Relaxed structures: ZnO

In ZnO, every Zn atom was replaced by Mg, Cu or Cd. Each began in the structure of ZnO, and the atoms and the lattice relaxed within its symmetry.

CuO (P63mc), relaxed in PBE (VASP):
{"group": "P6_3mc", "cell": {"a": 3.152, "c": 5.395}, "sites": [["Cu", "2b", "1/3", "2/3", 0.011], ["O", "2b", "1/3", "2/3", 0.3693]]}
